Relaxed structures: CuInS2

In CuInS2, one In atom in 8 was replaced by V, As or Ru. All runs used one cell of 32 atoms, in which the atoms and the lattice relaxed.

CuInS2 (I-42d), relaxed in r2SCAN0:
{"group": "I-42d", "cell": {"a": 5.521, "c": 11.14}, "sites": [["Cu", "4a", 0, 0, 0], ["In", "4b", 0, 0, 0.5], ["S", "8d", 0.2295, 0.25, 0.125]]}

V substituting for In in CuInS2 (I-42d), 1 in 8, spin-polarized, relaxed in r2SCAN:
{"group": "I-4", "cell": {"a": 7.773, "c": 22.124}, "sites": [["Cu", "4e", 0, 0, 0.2483], ["Cu", "4f", 0, 0.5, 0.0023], ["Cu", "8g", 0.2432, 0.2525, 0.8731], ["In", "2a", 0, 0, 0], ["In", "2b", 0, 0, 0.5], ["In", "2c", 0, 0.5, 0.25], ["In", "8g", 0.2467, 0.7476, 0.8736], ["S", "8g", 0.0132, 0.2491, 0.808], ["S", "8g", 0.0143, 0.7337, 0.562], ["S", "8g", 0.0148, 0.2352, 0.3125], ["S", "8g", 0.015, 0.7385, 0.0645], ["V", "2d", 0, 0.5, 0.75]]}

V substituting for In in CuInS2 (I-42d), 1 in 8, spin-polarized, relaxed in PBEsol:
{"group": "I-4", "cell": {"a": 7.713, "c": 21.925}, "sites": [["Cu", "4e", 0, 0, 0.2484], ["Cu", "4f", 0, 0.5, 0.0027], ["Cu", "8g", 0.2429, 0.2535, 0.8729], ["In", "2a", 0, 0, 0], ["In", "2b", 0, 0, 0.5], ["In", "2c", 0, 0.5, 0.25], ["In", "8g", 0.2457, 0.7477, 0.8734], ["S", "8g", 0.0158, 0.2496, 0.807], ["S", "8g", 0.0163, 0.731, 0.5618], ["S", "8g", 0.0169, 0.2328, 0.3125], ["S", "8g", 0.0179, 0.7367, 0.0648], ["V", "2d", 0, 0.5, 0.75]]}

V substituting for In in CuInS2 (I-42d), 1 in 8, spin-polarized, relaxed in r2SCAN+D3(BJ):
{"group": "I-4", "cell": {"a": 7.73, "c": 22.01}, "sites": [["Cu", "4e", 0, 0, 0.2483], ["Cu", "4f", 0, 0.5, 0.0024], ["Cu", "8g", 0.2431, 0.2526, 0.8731], ["In", "2a", 0, 0, 0], ["In", "2b", 0, 0, 0.5], ["In", "2c", 0, 0.5, 0.25], ["In", "8g", 0.2465, 0.7476, 0.8736], ["S", "8g", 0.0137, 0.2488, 0.8079], ["S", "8g", 0.0147, 0.7332, 0.5619], ["S", "8g", 0.0152, 0.2347, 0.3125], ["S", "8g", 0.0154, 0.7382, 0.0645], ["V", "2d", 0, 0.5, 0.75]]}

V substituting for In in CuInS2 (I-42d), 1 in 8, spin-polarized, relaxed in r2SCAN0:
{"group": "I-4", "cell": {"a": 7.779, "c": 22.161}, "sites": [["Cu", "4e", 0, 0, 0.2488], ["Cu", "4f", 0, 0.5, 0.0022], ["Cu", "8g", 0.2448, 0.252, 0.8734], ["In", "2a", 0, 0, 0], ["In", "2b", 0, 0, 0.5], ["In", "2c", 0, 0.5, 0.25], ["In", "8g", 0.2473, 0.2521, 0.6261], ["S", "8g", 0.009, 0.2513, 0.8087], ["S", "8g", 0.0106, 0.7421, 0.0643], ["S", "8g", 0.0109, 0.7377, 0.562], ["S", "8g", 0.0112, 0.239, 0.3124], ["V", "2d", 0, 0.5, 0.75]]}

V substituting for In in CuInS2 (I-42d), 1 in 8, spin-polarized, relaxed in HSE06:
{"group": "I-4", "cell": {"a": 7.818, "c": 22.242}, "sites": [["Cu", "4e", 0, 0, 0.2489], ["Cu", "4f", 0, 0.5, 0.0022], ["Cu", "8g", 0.2445, 0.2522, 0.8733], ["In", "2a", 0, 0, 0], ["In", "2b", 0, 0, 0.5], ["In", "2c", 0, 0.5, 0.25], ["In", "8g", 0.2473, 0.2524, 0.6263], ["S", "8g", 0.0092, 0.2519, 0.8084], ["S", "8g", 0.0109, 0.742, 0.0644], ["S", "8g", 0.0111, 0.7374, 0.562], ["S", "8g", 0.0114, 0.2387, 0.3125], ["V", "2d", 0, 0.5, 0.75]]}

As substituting for In in CuInS2 (I-42d), 1 in 8, relaxed in r2SCAN:
{"group": "I-4", "cell": {"a": 7.82, "c": 22.189}, "sites": [["As", "2d", 0, 0.5, 0.75], ["Cu", "4e", 0, 0, 0.2499], ["Cu", "4f", 0, 0.5, 0.0002], ["Cu", "8g", 0.2478, 0.2502, 0.8744], ["In", "2a", 0, 0, 0], ["In", "2b", 0, 0, 0.5], ["In", "2c", 0, 0.5, 0.25], ["In", "8g", 0.2483, 0.7502, 0.8748], ["S", "8g", 0.0134, 0.2365, 0.3127], ["S", "8g", 0.0139, 0.7357, 0.5626], ["S", "8g", 0.0142, 0.7359, 0.0625], ["S", "8g", 0.0153, 0.2327, 0.8124]]}

As substituting for In in CuInS2 (I-42d), 1 in 8, relaxed in PBEsol:
{"group": "I-4", "cell": {"a": 7.766, "c": 22.0}, "sites": [["As", "2d", 0, 0.5, 0.75], ["Cu", "4e", 0, 0, 0.2504], ["Cu", "4f", 0, 0.5, 0.0004], ["Cu", "8g", 0.2479, 0.2508, 0.8744], ["In", "2a", 0, 0, 0], ["In", "2b", 0, 0, 0.5], ["In", "2c", 0, 0.5, 0.25], ["In", "8g", 0.2481, 0.7501, 0.8747], ["S", "8g", 0.0158, 0.2345, 0.3128], ["S", "8g", 0.016, 0.7332, 0.5625], ["S", "8g", 0.0166, 0.734, 0.0627], ["S", "8g", 0.0171, 0.2312, 0.812]]}

As substituting for In in CuInS2 (I-42d), 1 in 8, relaxed in r2SCAN+D3(BJ):
{"group": "I-4", "cell": {"a": 7.778, "c": 22.07}, "sites": [["As", "2d", 0, 0.5, 0.75], ["Cu", "4e", 0, 0, 0.2501], ["Cu", "4f", 0, 0.5, 0.0002], ["Cu", "8g", 0.2479, 0.2504, 0.8744], ["In", "2a", 0, 0, 0], ["In", "2b", 0, 0, 0.5], ["In", "2c", 0, 0.5, 0.25], ["In", "8g", 0.2481, 0.7502, 0.8747], ["S", "8g", 0.0138, 0.2362, 0.3128], ["S", "8g", 0.0143, 0.7353, 0.5626], ["S", "8g", 0.0146, 0.7355, 0.0625], ["S", "8g", 0.0157, 0.2323, 0.8123]]}

As substituting for In in CuInS2 (I-42d), 1 in 8, relaxed in r2SCAN0:
{"group": "I-4", "cell": {"a": 7.809, "c": 22.264}, "sites": [["As", "2d", 0, 0.5, 0.75], ["Cu", "4e", 0, 0, 0.2502], ["Cu", "4f", 0, 0.5, 0.5001], ["Cu", "8g", 0.2489, 0.2504, 0.8746], ["In", "2a", 0, 0, 0], ["In", "2b", 0, 0, 0.5], ["In", "2c", 0, 0.5, 0.25], ["In", "8g", 0.2492, 0.7507, 0.875], ["S", "8g", 0.0098, 0.2401, 0.3126], ["S", "8g", 0.0099, 0.7397, 0.5626], ["S", "8g", 0.0108, 0.7395, 0.0624], ["S", "8g", 0.0109, 0.2374, 0.8125]]}

As substituting for In in CuInS2 (I-42d), 1 in 8, relaxed in HSE06:
{"group": "I-4", "cell": {"a": 7.853, "c": 22.349}, "sites": [["As", "2d", 0, 0.5, 0.75], ["Cu", "4e", 0, 0, 0.2502], ["Cu", "4f", 0, 0.5, 0.5], ["Cu", "8g", 0.2488, 0.2505, 0.8745], ["In", "2a", 0, 0, 0], ["In", "2b", 0, 0, 0.5], ["In", "2c", 0, 0.5, 0.25], ["In", "8g", 0.2491, 0.7507, 0.875], ["S", "8g", 0.01, 0.24, 0.3126], ["S", "8g", 0.0101, 0.7394, 0.5626], ["S", "8g", 0.011, 0.2376, 0.8124], ["S", "8g", 0.0111, 0.7394, 0.0624]]}

Ru substituting for In in CuInS2 (I-42d), 1 in 8, spin-polarized, relaxed in r2SCAN:
{"group": "I-4", "cell": {"a": 7.784, "c": 21.929}, "sites": [["Cu", "4e", 0, 0, 0.2476], ["Cu", "4f", 0, 0.5, 0.0023], ["Cu", "8g", 0.2398, 0.2518, 0.8724], ["In", "2a", 0, 0, 0], ["In", "2b", 0, 0, 0.5], ["In", "2c", 0, 0.5, 0.25], ["In", "8g", 0.2423, 0.7485, 0.8722], ["Ru", "2d", 0, 0.5, 0.75], ["S", "8g", 0.0138, 0.7332, 0.5624], ["S", "8g", 0.0143, 0.2353, 0.3127], ["S", "8g", 0.0157, 0.7388, 0.0648], ["S", "8g", 0.0167, 0.2495, 0.8055]]}

Ru substituting for In in CuInS2 (I-42d), 1 in 8, spin-polarized, relaxed in PBEsol:
{"group": "I-4", "cell": {"a": 7.715, "c": 21.82}, "sites": [["Cu", "4e", 0, 0, 0.2471], ["Cu", "4f", 0, 0.5, 0.0027], ["Cu", "8g", 0.2417, 0.2532, 0.8725], ["In", "2a", 0, 0, 0], ["In", "2b", 0, 0, 0.5], ["In", "2c", 0, 0.5, 0.25], ["In", "8g", 0.2422, 0.7488, 0.8724], ["Ru", "2d", 0, 0.5, 0.75], ["S", "8g", 0.0159, 0.7305, 0.5622], ["S", "8g", 0.0161, 0.2322, 0.3124], ["S", "8g", 0.019, 0.7365, 0.065], ["S", "8g", 0.0195, 0.2516, 0.8053]]}

Ru substituting for In in CuInS2 (I-42d), 1 in 8, spin-polarized, relaxed in r2SCAN+D3(BJ):
{"group": "I-4", "cell": {"a": 7.742, "c": 21.809}, "sites": [["Cu", "4e", 0, 0, 0.2476], ["Cu", "4f", 0, 0.5, 0.0024], ["Cu", "8g", 0.24, 0.2517, 0.8726], ["In", "2a", 0, 0, 0], ["In", "2b", 0, 0, 0.5], ["In", "2c", 0, 0.5, 0.25], ["In", "8g", 0.2421, 0.7485, 0.8722], ["Ru", "2d", 0, 0.5, 0.75], ["S", "8g", 0.0141, 0.7329, 0.5624], ["S", "8g", 0.0146, 0.2349, 0.3128], ["S", "8g", 0.0159, 0.7383, 0.0648], ["S", "8g", 0.0173, 0.2491, 0.8055]]}

Ru substituting for In in CuInS2 (I-42d), 1 in 8, spin-polarized, relaxed in r2SCAN0:
{"group": "I-4", "cell": {"a": 7.79, "c": 21.923}, "sites": [["Cu", "4e", 0, 0, 0.2486], ["Cu", "4f", 0, 0.5, 0.0026], ["Cu", "8g", 0.2399, 0.2518, 0.8725], ["In", "2a", 0, 0, 0], ["In", "2b", 0, 0, 0.5], ["In", "2c", 0, 0.5, 0.25], ["In", "8g", 0.244, 0.748, 0.8724], ["Ru", "2d", 0, 0.5, 0.75], ["S", "8g", 0.0102, 0.7368, 0.5624], ["S", "8g", 0.0112, 0.7429, 0.0649], ["S", "8g", 0.0114, 0.2394, 0.3129], ["S", "8g", 0.0117, 0.2499, 0.8055]]}

Ru substituting for In in CuInS2 (I-42d), 1 in 8, spin-polarized, relaxed in HSE06:
{"group": "I-4", "cell": {"a": 7.825, "c": 22.039}, "sites": [["Cu", "4e", 0, 0, 0.2484], ["Cu", "4f", 0, 0.5, 0.0026], ["Cu", "8g", 0.2405, 0.2521, 0.8725], ["In", "2a", 0, 0, 0], ["In", "2b", 0, 0, 0.5], ["In", "2c", 0, 0.5, 0.25], ["In", "8g", 0.244, 0.7479, 0.8724], ["Ru", "2d", 0, 0.5, 0.75], ["S", "8g", 0.0105, 0.7365, 0.5624], ["S", "8g", 0.0115, 0.2389, 0.3127], ["S", "8g", 0.0117, 0.7427, 0.065], ["S", "8g", 0.012, 0.2517, 0.8055]]}
